Orthorhombic CsFePO4 from first principles

The starting structure is that of CsZnPO4 (Pna21), with Zn replaced by Fe.

Method
VASP relaxed the atoms and the lattice in PBE+U, with PBE PAW potentials (O, P, Fe_pv, Cs_sv), a 520 eV cutoff, Gaussian smearing of 0.05 eV, U = 5.3 eV on Fe d and 3×3×4 k-points along the computed cell's own vectors. r2SCAN was run once at that geometry, with no U, from the same starting spins. The spins are collinear and spin–orbit coupling is left out, so no moment has an orbital part. An atom's moment is the part within a sphere round it, so the atoms' moments needn't add up to the cell's. In a test, such moments on V to Ni lay typically 0.2 to 0.4 μB from measured ordered moments. In a test, a search of spin orders like the one below ended with antiparallel spins for three in four known antiferromagnets, and with parallel ones for seven in eight ferromagnets.

Computing times, on virtual CPUs of a shared Intel Xeon server
Method | k-points | Work | Runs | Total CPU time
PBE+U (VASP) | 3×3×4 | 1 cell of 28 atoms, relaxed | 10 | 9.2 h
r2SCAN (VASP) | 3×3×4 | 1 cell of 28 atoms, fixed geometry | 1 | 1.7 h
A total includes any relaxation, mostly from another method's geometry, and further runs for band edges, spin states, other properties or references, whose cells and meshes can differ.

The PBE+U formation energy is against the pure elements, each relaxed by the same method but with no U on Fe. It includes the fitted corrections of Wang et al. (2021) that the Materials Project uses: −0.687 eV for each O and −2.256 eV for each Fe. In a test on known compounds, such values lay typically 0.05 eV per atom from measured enthalpies, and over 0.18 in one case of ten. It doesn't show whether the crystal is stable against other compounds.

Results
Net spin moment of the 28-atom cell: PBE+U gives 0.00 μB, r2SCAN gives 0.00 μB
Formation energy: PBE+U gives −2.447 eV/atom
Volume: PBE+U gives 18.06 Å³ per atom

In PBE+U the state given has antiparallel spins that cancel, and a gap at the computed k-points. Its spins started with sizes of 5 μB on Fe. The crystal was first relaxed from a start with parallel spins, and two other patterns of signs were then tried at that geometry. The lower lay 1 meV per atom of Fe below the first state, so it was relaxed in its turn and is the one given. The first had parallel spins, with a net moment of 16.00 μB for this cell. So small a difference leaves the true order open. The relaxation kept the symmetry of the atoms and their starting spins. Any distortions of under 0.02 Å were then averaged out.

Structure
The crystal is orthorhombic (Pna21). Its 28-atom cell in JSON:
{"lattice_angstrom": [[9.5319, 0.0, 0.0], [0.0, 9.5254, 0.0], [0.0, 0.0, 5.5702]], "species": ["O", "O", "O", "O", "O", "O", "O", "O", "O", "O", "O", "O", "O", "O", "O", "O", "P", "P", "P", "P", "Fe", "Fe", "Fe", "Fe", "Cs", "Cs", "Cs", "Cs"], "fractional": [[0.7784, 0.4557, 0.4167], [0.7216, 0.9557, 0.9167], [0.2206, 0.7886, 0.3476], [0.2784, 0.0443, 0.4167], [0.743, 0.5421, 0.9933], [0.2794, 0.2886, 0.8476], [0.257, 0.4579, 0.4933], [0.243, 0.9579, 0.9933], [0.0407, 0.3794, 0.7255], [0.2216, 0.5443, 0.9167], [0.4593, 0.8794, 0.2255], [0.9593, 0.6206, 0.2255], [0.5407, 0.1206, 0.7255], [0.7794, 0.2114, 0.8476], [0.7206, 0.7114, 0.3476], [0.757, 0.0421, 0.4933], [0.8017, 0.5833, 0.2466], [0.1983, 0.4167, 0.7466], [0.3017, 0.9167, 0.2466], [0.6983, 0.0833, 0.7466], [0.3335, 0.0897, 0.7558], [0.1665, 0.5897, 0.2558], [0.8335, 0.4103, 0.7558], [0.6665, 0.9103, 0.2558], [0.0114, 0.1987, 0.2425], [0.4886, 0.6987, 0.7425], [0.9886, 0.8013, 0.7425], [0.5114, 0.3013, 0.2425]]}

Spin moments in μB, in the same order of atoms:
PBE+U: 0.02 −0.02 −0.02 0.02 0.02 0.02 −0.02 0.02 0.02 −0.02 −0.02 −0.02 0.02 0.02 −0.02 −0.02 0.00 0.00 0.00 0.00 3.72 −3.72 3.72 −3.72 0.00 0.00 0.00 0.00
r2SCAN: 0.04 −0.04 −0.04 0.04 0.04 0.04 −0.04 0.04 0.04 −0.04 −0.04 −0.04 0.04 0.04 −0.04 −0.04 0.00 0.00 0.00 0.00 3.60 −3.60 3.60 −3.60 0.00 0.00 0.00 0.00